Relaxed structures: LiCa4B3N6

In LiCa4B3N6, a fraction x of the Ca atoms was replaced by Mg. Every composition used one cell of 14 atoms with 4 of these sites, and the atoms and the lattice relaxed.

LiCa3MgB3N6 (R-3m), relaxed in PBEsol:
{"group": "R-3m", "cell": {"a": 9.965, "c": 5.762}, "sites": [["B", "9e", 0, 0.5, 0], ["Ca", "9d", 0, 0.5, 0.5], ["Li", "3a", 0, 0, 0], ["Mg", "3b", 0, 0, 0.5], ["N", "18h", 0.0986, 0.1973, 0.2233]]}

LiCa2Mg2B3N6 (Fmmm), relaxed in PBEsol:
{"group": "Fmmm", "cell": {"a": 6.834, "b": 9.057, "c": 10.112}, "sites": [["B", "4b", 0, 0, 0.5], ["B", "8c", 0, 0.25, 0.25], ["Ca", "8d", 0.25, 0, 0.25], ["Li", "4a", 0, 0, 0], ["Mg", "8e", 0.25, 0.25, 0], ["N", "8g", 0.1949, 0, 0.5], ["N", "16m", 0, 0.1705, 0.1395]]}

LiCaMg3B3N6 (R-3m), unstable to distortion according to a learned potential, relaxed in r2SCAN:
{"group": "R-3m", "cell": {"a": 8.91, "c": 6.486}, "sites": [["B", "9e", 0, 0.5, 0], ["Ca", "3b", 0, 0, 0.5], ["Li", "3a", 0, 0, 0], ["Mg", "9d", 0, 0.5, 0.5], ["N", "18h", 0.1078, 0.5539, 0.842]]}

LiCaMg3B3N6 (R-3m), unstable to distortion according to a learned potential, relaxed in PBEsol:
{"group": "R-3m", "cell": {"a": 8.869, "c": 6.495}, "sites": [["B", "9e", 0, 0.5, 0], ["Ca", "3b", 0, 0, 0.5], ["Li", "3a", 0, 0, 0], ["Mg", "9d", 0, 0.5, 0.5], ["N", "18h", 0.1081, 0.5541, 0.8406]]}

LiMg4B3N6 (Im-3m), unstable to distortion according to a learned potential, relaxed in PBEsol:
{"group": "Im-3m", "cell": {"a": 6.617}, "sites": [["B", "6b", 0, 0, 0.5], ["Li", "2a", 0, 0, 0], ["Mg", "8c", 0.25, 0.25, 0.25], ["N", "12e", 0, 0, 0.3004]]}
